Relaxed structures: Sn5ZnO6

In Sn5ZnO6, every Zn atom was replaced by Cu or Cd. Each began in the structure of Sn5ZnO6, and the atoms and the lattice relaxed within its symmetry.

Sn5CdO6 (Pmm2), held on the lattice of Sn5ZnO6, relaxed in PBE+D3(BJ) (VASP):
{"group": "Pmm2", "cell": {"a": 3.826, "b": 11.614, "c": 4.713}, "sites": [["Cd", "1d", 0.5, 0.5, 0.7392], ["O", "1b", 0, 0.5, 0.9853], ["O", "1c", 0.5, 0, 0.0135], ["O", "2g", 0, 0.1662, 0.012], ["O", "2h", 0.5, 0.3258, 0.9977], ["Sn", "1a", 0, 0, 0.261], ["Sn", "2g", 0, 0.3395, 0.2267], ["Sn", "2h", 0.5, 0.164, 0.7641]]}
